Relaxed structures: Ge3Si3N8

One point defect at a time was put into Ge3Si3N8: N vacancy (next to 3 Ge and 1 Si); Si-on-Ge antisite. The perfect cell has 28 atoms. Its lattice was held, and the atoms relaxed.

Ge3Si3N8 (R-3m), relaxed in PBEsol (GPAW):
{"group": "R-3m", "cell": {"a": 5.666, "c": 13.857}, "sites": [["Ge", "9d", 0, 0.5, 0.5], ["N", "6c", 0, 0, 0.2454], ["N", "18h", 0.0162, 0.5081, 0.7479], ["Si", "3a", 0, 0, 0], ["Si", "6c", 0, 0, 0.3739]]}

A neutral N vacancy (next to 3 Ge and 1 Si) in Ge3Si3N8 (R-3m), 28-atom cell, relaxed in r2SCAN (VASP):
27
Lattice="2.8228 4.8892 0 5.6455 0 0 0 -3.2595 -9.2131" pbc="T T T"
Si 5.646 0 -8.675
N 5.646 -1.697 -8.117
N 4.176 0.848 -8.117
N 7.115 0.848 -8.117
N 2.823 -1.63 -7.986
Ge 2.823 0.019 -6.933
Ge 4.217 2.435 -6.933
Ge 7.074 2.435 -6.933
N 1.47 -0.849 -5.718
N 4.176 -0.849 -5.718
N 5.646 1.697 -5.718
Si 5.646 0 -5.138
Si 5.646 3.259 -4.593
Si 2.823 1.63 -4.03
N 2.823 -0.085 -3.47
N 4.308 2.487 -3.47
N 6.983 2.487 -3.47
N 5.646 0 -3.376
Ge 5.646 1.632 -2.298
Ge 4.236 4.073 -2.298
Ge 7.055 4.073 -2.298
N 5.646 3.259 -1.214
N 1.347 0.777 -1.119
N 4.299 0.777 -1.119
N 2.823 3.334 -1.119
Si 2.823 1.63 -0.554
Si 5.646 0 -0.019

A neutral N vacancy (next to 3 Ge and 1 Si) in Ge3Si3N8 (R-3m), 28-atom cell, relaxed in PBEsol (GPAW):
27
Lattice="2.8329 4.9068 0 5.6659 0 0 0 -3.2712 -9.2378" pbc="T T T"
Si 5.666 0 -8.694
N 5.666 -1.708 -8.131
N 4.187 0.854 -8.131
N 7.145 0.854 -8.131
N 2.833 -1.636 -8.006
Ge 1.406 -2.459 -6.947
Ge 4.26 -2.459 -6.947
Ge 2.833 0.012 -6.947
N 1.476 -0.852 -5.73
N 4.19 -0.852 -5.73
N 5.666 1.704 -5.73
Si 5.666 0 -5.151
Si 5.666 3.271 -4.605
Si 2.833 1.636 -4.065
N 2.833 -0.083 -3.491
N 4.321 2.495 -3.491
N 7.011 2.495 -3.491
N 5.666 0 -3.384
Ge 5.666 1.636 -2.306
Ge 4.249 4.089 -2.306
Ge 7.082 4.089 -2.306
N 5.666 3.271 -1.22
N 1.35 0.779 -1.12
N 4.316 0.779 -1.12
N 2.833 3.348 -1.12
Si 2.833 1.636 -0.556
Si 5.666 0 -0.016

A neutral N vacancy (next to 3 Ge and 1 Si) in Ge3Si3N8 (R-3m), 28-atom cell, relaxed in LDA (CP2K):
27
Lattice="2.8019 4.853 0 5.6038 0 0 0 -3.2354 -9.139" pbc="T T T"
Si 5.604 0 -8.604
N 5.604 -1.692 -8.04
N 4.138 0.846 -8.04
N 7.069 0.846 -8.04
N 2.802 -1.618 -7.915
Ge 1.393 -2.431 -6.878
Ge 4.211 -2.431 -6.878
Ge 2.802 0.01 -6.878
N 1.461 -0.844 -5.672
N 4.142 -0.844 -5.672
N 5.604 1.688 -5.672
Si 5.604 0 -5.096
Si 5.604 3.235 -4.556
Si 2.802 1.618 -4.011
N 2.802 -0.086 -3.446
N 4.277 2.469 -3.446
N 6.93 2.469 -3.446
N 5.604 0 -3.34
Ge 5.604 1.618 -2.281
Ge 4.203 4.044 -2.281
Ge 7.005 4.044 -2.281
N 5.604 3.235 -1.215
N 1.333 0.769 -1.113
N 4.271 0.769 -1.113
N 2.802 3.314 -1.113
Si 2.802 1.618 -0.553
Si 5.604 0 -0.017

A neutral Si-on-Ge antisite in Ge3Si3N8 (R-3m), 28-atom cell, relaxed in r2SCAN (VASP):
{"group": "C2/m", "cell": {"a": 9.778, "b": 5.646, "c": 9.773, "beta": 109.48}, "sites": [["Ge", "2d", 0, 0.5, 0.5], ["Ge", "4e", 0.25, 0.25, 0], ["Ge", "4f", 0.25, 0.25, 0.5], ["N", "4i", 0.1227, 0, 0.8846], ["N", "4i", 0.1267, 0.5, 0.3808], ["N", "4i", 0.132, 0, 0.372], ["N", "4i", 0.1337, 0.5, 0.8723], ["N", "8j", 0.1244, 0.2331, 0.1235], ["N", "8j", 0.131, 0.2614, 0.6293], ["Si", "2a", 0, 0, 0], ["Si", "4i", 0.061, 0.5, 0.1874], ["Si", "4i", 0.0631, 0, 0.6911], ["Si", "4i", 0.2475, 0, 0.2485]]}

A neutral Si-on-Ge antisite in Ge3Si3N8 (R-3m), 28-atom cell, relaxed in PBEsol (GPAW):
{"group": "C2/m", "cell": {"a": 9.814, "b": 5.666, "c": 9.8, "beta": 109.5}, "sites": [["Ge", "2d", 0, 0.5, 0.5], ["Ge", "4e", 0.25, 0.25, 0], ["Ge", "4f", 0.25, 0.25, 0.5], ["N", "4i", 0.1225, 0, 0.8848], ["N", "4i", 0.1268, 0.5, 0.3809], ["N", "4i", 0.1321, 0, 0.372], ["N", "4i", 0.1339, 0.5, 0.8722], ["N", "8j", 0.1243, 0.2328, 0.1235], ["N", "8j", 0.1311, 0.2617, 0.6294], ["Si", "2a", 0, 0, 0], ["Si", "4i", 0.0611, 0.5, 0.1872], ["Si", "4i", 0.063, 0, 0.6909], ["Si", "4i", 0.2475, 0, 0.2485]]}

A neutral Si-on-Ge antisite in Ge3Si3N8 (R-3m), 28-atom cell, relaxed in LDA (CP2K):
{"group": "C2/m", "cell": {"a": 9.706, "b": 5.604, "c": 9.695, "beta": 109.49}, "sites": [["Ge", "2a", 0, 0, 0], ["Ge", "4e", 0.25, 0.25, 0], ["Ge", "4f", 0.25, 0.25, 0.5], ["N", "4i", 0.1232, 0.5, 0.3853], ["N", "4i", 0.1271, 0, 0.882], ["N", "4i", 0.1326, 0.5, 0.8725], ["N", "4i", 0.1344, 0, 0.3727], ["N", "8j", 0.1245, 0.2672, 0.6234], ["N", "8j", 0.1311, 0.2379, 0.1289], ["Si", "2d", 0, 0.5, 0.5], ["Si", "4i", 0.0611, 0, 0.6875], ["Si", "4i", 0.0631, 0.5, 0.1908], ["Si", "4i", 0.2475, 0.5, 0.7486]]}
